Computed properties of HgSiAsBi (R3m)

HgSiAsBi was derived from HgGeSbBi (R3m; itself made from InSb by substitution) by replacing Sb by As, then replacing Ge by Si.

How was it computed?
PBE: plane-wave DFT (VASP), gave the structure

Computing times, on virtual CPUs of a shared server
Method | k-points | One run
PBE (VASP) | 10×10×10 | 2.3 min on 1 CPU
One run is the wall time to compute the 4-atom cell from scratch, at fixed geometry with those k-points, plus any analysis of its bands, orbitals and charges, which differs between methods.

A machine-learned potential finds that this structure, once disturbed, distorts and gains at least 268 meV per atom. The density of states is a broadened average over interpolated bands, and can be 20% or more from the value at the Fermi level itself. The Fermi velocity is from interpolated bands, which at times puts it 10 to 20% too low.

Where are the atoms?
The crystal is trigonal, R3m (No. 160, hexagonal axes), with a = 4.235 Å, c = 23.254 Å. Its sites are Si 3a (0, 0, 0.9935); As 3a (0, 0, 0.6297); Hg 3a (0, 0, 0.5160); Bi 3a (0, 0, 0.1108).

What does the calculation predict?
Property | PBE
Formation energy (eV/atom) | 0.312
Volume per atom (Å³) | 30.10
Density of states at E_F (states/eV per atom) | 0.58
Mean Fermi velocity (10⁵ m/s) | 3.3

It has no band gap in PBE. Local-orbital LDA in the program CP2K disagrees on the volume per atom, giving 27.98 Å³. The machine-learned potential MACE-MPA-0 has no result, as it relaxes the parent to another structure.

What is known of its stability?
In PBE it is unstable against its elements.